Relaxed structures: Cd4Zn3S7

The amount of Se in Cd4Zn3S7 was varied, by putting it in place of one S atom (site 1 of 7) in cells of 28 and 14 atoms. In each cell the atoms and the lattice relaxed.

Cd4Zn3S7 (Imm2), relaxed in HSE06:
{"group": "Imm2", "cell": {"a": 4.002, "b": 4.002, "c": 40.186}, "sites": [["Cd", "2a", 0, 0, 0.0028], ["Cd", "2a", 0, 0, 0.2848], ["Cd", "2a", 0, 0, 0.7077], ["Cd", "2a", 0, 0, 0.8619], ["S", "2b", 0, 0.5, 0.1053], ["S", "2b", 0, 0.5, 0.2462], ["S", "2b", 0, 0.5, 0.4005], ["S", "2b", 0, 0.5, 0.5415], ["S", "2b", 0, 0.5, 0.6691], ["S", "2b", 0, 0.5, 0.8233], ["S", "2b", 0, 0.5, 0.9642], ["Zn", "2a", 0, 0, 0.1372], ["Zn", "2a", 0, 0, 0.4323], ["Zn", "2a", 0, 0, 0.5733]]}

Cd4Zn3S7 (Imm2), relaxed in r2SCAN+D3(BJ):
{"group": "Imm2", "cell": {"a": 3.959, "b": 3.959, "c": 40.007}, "sites": [["Cd", "2a", 0, 0, 0.0031], ["Cd", "2a", 0, 0, 0.2847], ["Cd", "2a", 0, 0, 0.7071], ["Cd", "2a", 0, 0, 0.8623], ["S", "2b", 0, 0.5, 0.1051], ["S", "2b", 0, 0.5, 0.2459], ["S", "2b", 0, 0.5, 0.4012], ["S", "2b", 0, 0.5, 0.542], ["S", "2b", 0, 0.5, 0.6682], ["S", "2b", 0, 0.5, 0.8235], ["S", "2b", 0, 0.5, 0.9642], ["Zn", "2a", 0, 0, 0.1367], ["Zn", "2a", 0, 0, 0.4327], ["Zn", "2a", 0, 0, 0.5734]]}

Se substituting for S (site 1 of 7) in Cd4Zn3S7 (Imm2), 7.14% Se, relaxed in HSE06:
28
Lattice="-4.0124 -4.0194 0 -4.0124 4.0194 0 2.0062 -2.0097 -20.1547" pbc="T T T"
Cd -1.993 -2.01 -19.999
Cd -2.019 2.01 -19.999
S -4.012 -2.01 -18.46
S 0 -2.01 -18.442
Zn -4.012 -4.014 -17.179
Zn -4.013 -0.006 -17.179
S -2.006 -4.019 -15.899
S -2.006 0 -15.9
Zn -2.005 -2.008 -14.623
Zn -2.008 2.008 -14.623
S -4.012 -2.01 -13.349
S 0 -2.01 -13.347
Cd -4.005 -4.019 -11.804
Cd -4.019 -0.001 -11.804
S -2.006 0 -10.269
S -2.006 -4.019 -10.25
Cd -2.006 -1.998 -8.719
Cd -2.006 1.998 -8.719
S -4.012 -2.01 -7.174
S -4.012 2.01 -7.174
Cd -3.961 -4.019 -5.633
Cd -4.064 0 -5.633
S -6.019 0 -4.008
Se -2.006 0 -4.016
Zn -2.006 -2.071 -2.669
Zn -6.019 -1.948 -2.669
S -4.012 -2.01 -1.39
S -4.012 2.01 -1.39

Se substituting for S (site 1 of 7) in Cd4Zn3S7 (Imm2), 7.14% Se, relaxed in PBEsol:
28
Lattice="-3.9621 -3.9699 0 -3.9621 3.97 0 1.9811 -1.985 -19.9666" pbc="T T T"
Cd -1.967 -1.985 -19.807
Cd -1.995 1.985 -19.807
S -3.962 -1.985 -18.277
S 0 -1.985 -18.256
Zn -3.961 -3.963 -17.016
Zn -3.963 -0.007 -17.016
S -1.981 -3.97 -15.753
S -1.981 0 -15.755
Zn -1.98 -1.983 -14.496
Zn -1.983 1.983 -14.496
S -3.962 -1.985 -13.243
S 0 -1.985 -13.24
Cd -3.953 -3.969 -11.705
Cd -3.971 -0.001 -11.705
S -1.981 -3.97 -10.159
S -1.981 0 -10.183
Cd -1.981 -1.97 -8.641
Cd -1.981 1.971 -8.641
S -3.962 -1.985 -7.105
S -3.962 1.985 -7.105
Cd -3.907 -3.97 -5.574
Cd -4.017 0 -5.574
S -5.943 0 -3.955
Se -1.981 0 -3.965
Zn -1.981 -2.047 -2.635
Zn -5.943 -1.923 -2.635
S -3.962 -1.985 -1.378
S -3.962 1.985 -1.378

Se substituting for S (site 1 of 7) in Cd4Zn3S7 (Imm2), 7.14% Se, relaxed in r2SCAN:
28
Lattice="-3.9907 -3.9985 0 -3.9907 3.9985 0 1.9954 -1.9993 -20.15" pbc="T T T"
Cd -1.982 -1.999 -19.985
Cd -2.009 1.999 -19.985
S -3.991 -1.999 -18.438
S 0 -1.999 -18.418
Zn -3.99 -3.992 -17.17
Zn -3.991 -0.006 -17.17
S -1.995 -3.999 -15.9
S -1.995 0 -15.903
Zn -1.994 -1.998 -14.637
Zn -1.997 1.998 -14.637
S -3.991 -1.999 -13.376
S 0 -1.999 -13.374
Cd -3.982 -3.998 -11.822
Cd -4 -0.001 -11.822
S -1.995 -3.999 -10.258
S -1.995 0 -10.281
Cd -1.995 -1.985 -8.721
Cd -1.996 1.985 -8.721
S -3.991 -1.999 -7.167
S -3.991 1.999 -7.167
Cd -3.936 -3.998 -5.617
Cd -4.046 0 -5.617
S -5.986 0 -3.98
Se -1.995 0 -3.995
Zn -1.995 -2.06 -2.656
Zn -5.986 -1.939 -2.656
S -3.991 -1.999 -1.39
S -3.991 1.999 -1.39

Se substituting for S (site 1 of 7) in Cd4Zn3S7 (Imm2), 7.14% Se, relaxed in r2SCAN+D3(BJ):
28
Lattice="-3.9683 -3.9763 0 -3.9683 3.9763 0 1.9842 -1.9881 -20.0628" pbc="T T T"
Cd -1.97 -1.988 -19.897
Cd -1.998 1.988 -19.897
S -3.968 -1.988 -18.356
S 0 -1.988 -18.336
Zn -3.968 -3.97 -17.095
Zn -3.969 -0.006 -17.095
S -1.984 -3.976 -15.832
S -1.984 0 -15.835
Zn -1.983 -1.986 -14.576
Zn -1.986 1.986 -14.576
S -3.968 -1.988 -13.322
S 0 -1.988 -13.319
Cd -3.959 -3.975 -11.774
Cd -3.978 -0.001 -11.774
S -1.984 -3.976 -10.214
S -1.984 0 -10.239
Cd -1.984 -1.973 -8.684
Cd -1.984 1.973 -8.684
S -3.968 -1.988 -7.135
S -3.968 1.988 -7.135
Cd -3.912 -3.976 -5.592
Cd -4.024 0 -5.592
S -5.952 0 -3.959
Se -1.984 0 -3.976
Zn -1.984 -2.048 -2.641
Zn -5.952 -1.928 -2.641
S -3.968 -1.988 -1.382
S -3.968 1.988 -1.383

Se substituting for S (site 1 of 7) in Cd4Zn3S7 (Imm2), 14.3% Se, relaxed in HSE06:
14
Lattice="-4.0237 0 0 0 -4.0369 0 2.0119 2.0184 20.2132" pbc="T T T"
Cd 0 0 0.199
S -2.012 0 1.741
Zn -2.012 -2.018 3.005
S 0 -2.018 4.28
Zn 0 0 5.548
S -2.012 0 6.819
Cd -2.012 -2.018 8.354
S 0 -2.018 9.893
Cd 0 0 11.425
S -2.012 0 12.966
Cd -2.012 -2.018 14.5
Se 0 -2.018 16.186
Zn 0 0 17.597
S -2.012 0 18.873

Se substituting for S (site 1 of 7) in Cd4Zn3S7 (Imm2), 14.3% Se, relaxed in PBEsol:
14
Lattice="-3.9735 0 0 0 -3.988 0 1.9867 1.994 20.0237" pbc="T T T"
Cd 0 0 0.204
S -1.987 0 1.739
Zn -1.987 -1.994 2.981
S 0 -1.994 4.237
Zn 0 0 5.487
S -1.987 0 6.736
Cd -1.987 -1.994 8.263
S 0 -1.994 9.792
Cd 0 0 11.314
S -1.987 0 12.845
Cd -1.987 -1.994 14.367
Se 0 -1.994 16.049
Zn 0 0 17.444
S -1.987 0 18.697

Se substituting for S (site 1 of 7) in Cd4Zn3S7 (Imm2), 14.3% Se, relaxed in r2SCAN:
14
Lattice="-4.0022 0 0 0 -4.0168 0 2.0011 2.0084 20.2042" pbc="T T T"
Cd 0 0 0.208
S -2.001 0 1.76
Zn -2.001 -2.008 3.01
S 0 -2.008 4.272
Zn 0 0 5.528
S -2.001 0 6.785
Cd -2.001 -2.008 8.329
S 0 -2.008 9.877
Cd 0 0 11.416
S -2.001 0 12.965
Cd -2.001 -2.008 14.507
Se 0 -2.008 16.202
Zn 0 0 17.602
S -2.001 0 18.866

Se substituting for S (site 1 of 7) in Cd4Zn3S7 (Imm2), 14.3% Se, relaxed in r2SCAN+D3(BJ):
14
Lattice="-3.9797 0 0 0 -3.9947 0 1.9898 1.9973 20.1149" pbc="T T T"
Cd 0 0 0.209
S -1.99 0 1.755
Zn -1.99 -1.997 2.997
S 0 -1.997 4.253
Zn 0 0 5.501
S -1.99 0 6.751
Cd -1.99 -1.997 8.289
S 0 -1.997 9.831
Cd 0 0 11.364
S -1.99 0 12.908
Cd -1.99 -1.997 14.444
Se 0 -1.997 16.134
Zn 0 0 17.528
S -1.99 0 18.784
